Orthorhombic In4O4SSe from first principles

This crystal was derived from Bi4O4SSe (Cmmm; itself made from Bi2O2Se by substitution) by replacing Bi by In.

We optimised the atoms and lattice with plane-wave PBEsol in VASP, keeping the symmetry. For comparison we relaxed it with the machine-learned potential MACE-MPA-0.

Computing times, on virtual CPUs of a shared server
Method | k-points | One run
PBEsol (VASP) | 6×6×6 | 3.2 min on 2 CPUs
MACE-MPA-0 | n/a | under 1 s on 1 CPU
One run is the wall time to compute the 10-atom cell from scratch, at fixed geometry with those k-points, plus any analysis of its bands, orbitals and charges, which differs between methods.

A machine-learned potential finds that this structure, once disturbed, distorts and gains at least 258 meV per atom. The density of states is a broadened average over interpolated bands, and can be 20% or more from the value at the Fermi level itself. The orbitals' densities at the program's own Fermi level add up to more than the PBEsol density of states. Two such values in three are over 10% too low, and some by half. The formation energy's elemental references include the S8 molecule.

{"space_group": "Cmmm (No. 65)", "abc_angstrom": [5.331, 10.975, 5.33], "angles": [90, 90, 90], "sites": [["O", "8m", 0.25, 0.25, 0.2502], ["S", "2a", 0, 0, 0], ["Se", "2c", 0, 0.5, 0.5], ["In", "4i", 0, 0.3458, 0], ["In", "4j", 0, 0.1536, 0.5]]}

At 0 K, MACE-MPA-0 finds it unstable against strain.

Method | Formation energy (eV/atom) | Volume per atom (Å³) | Density of states at E_F (states/eV per atom)
PBEsol | −0.982 | 15.59 | 0.30
MACE-MPA-0 | −1.041 | 16.01 | n/a

It has no band gap in PBEsol, and the states at the Fermi level are mainly Se p, S p and O p.